Crystal record: La2NiTiO6 (P21/c)

The starting structure is a calculated one from the Open Quantum Materials Database.

The geometry is from HSE06 (our DFT code, 420 eV cutoff) under symmetry constraints. Values from r2SCAN (our DFT code) and the machine-learned potential MACE-MPA-0+D3(BJ) follow a separate relaxation.

Computing times, on virtual CPUs of a shared Intel Xeon server
Method | k-points | One run
HSE06 (our DFT code) | 3×3×2 | 2.6 min on 2 CPUs
r2SCAN (our DFT code) | 5×4×3 | 2 min on 4 CPUs
r2SCAN+rVV10 (our DFT code) | 5×4×3 | 51 s on 4 CPUs
MACE-MPA-0+D3(BJ) | n/a | under 1 s on 1 CPU
PBEsol+DMFT (w2dynamics) | 6×6×4 | not given
One run is the wall time to compute the 20-atom cell from scratch, at fixed geometry with those k-points, plus any analysis of its bands, orbitals and charges, which differs between methods. Semilocal runs correct the energies, forces and stresses of HSE06 (our DFT code) for a coarse k-mesh, and a single run's time leaves them out. DMFT's k-points and times are for primitive cells, which can have fewer atoms, and one run covers its bands and all the iterations of its loop.

The HSE06 k-mesh is coarse, which can put its gap about 0.05 eV off. Bulk La2NiTiO6 was computed with parallel spins. At its relaxed geometry under PBEsol, one antiparallel start ends within 15 meV per magnetic atom, so the true order is left open.

Monoclinic, P21/c (No. 14), with a = 5.527 Å, b = 5.585 Å, c = 9.582 Å, β = 125.2°
O 4e (0.262, 0.705, 0.041), 4e (0.339, 0.220, 0.043), 4e (0.179, 0.019, 0.258)
Ti 2d (1/2, 0, 1/2)
Ni 2a (0, 0, 0)
La 4e (0.257, 0.461, 0.249)

At 0 K, PBEsol in our DFT code finds no imaginary vibration at the zone centre.

Property | Method and value
Band gap (eV) | HSE06 gives 4.25, r2SCAN gives 2.36
Formation energy (eV/atom) | HSE06 gives −3.142, r2SCAN gives −3.208
Spin moment per atom (μB) | HSE06 gives 0.20, r2SCAN gives 0.20
Volume per atom (Å³) | HSE06 gives 12.08, r2SCAN gives 12.10, MACE-MPA-0+D3(BJ) gives 12.19

In Quantum ESPRESSO, PBEsol gives a band gap of 0.85 eV (while in our DFT code it gives 0.95 eV). PBEsol in our DFT code disagrees on the band gap, giving 0.95 eV. optPBE-vdW typically makes a semiconductor's gap 1.0 eV too narrow. OptPBE-vdW in the program VASP disagrees on the band gap, giving 1.06 eV. Dynamical mean-field theory (PBEsol+DMFT in w2dynamics; U = 8.9 eV and J = 0.93 eV on Ni d; a static U of 8 eV on O p; no 4f states) describes the paramagnet at 600 K. Such results depend on U and J, and a gap is typically 0.6 eV off. The paramagnet is an insulator, whose states are 51% Ni d just below the gap and 1% just above. It has a gap of about 3.1 eV and unscreened d moments of up to 1.8 μB.

The measured ordered moment of Ni is 2.05 μB at 2 K (Rodríguez et al., 2002; it includes the orbital moment), while HSE06 gives 1.74 μB.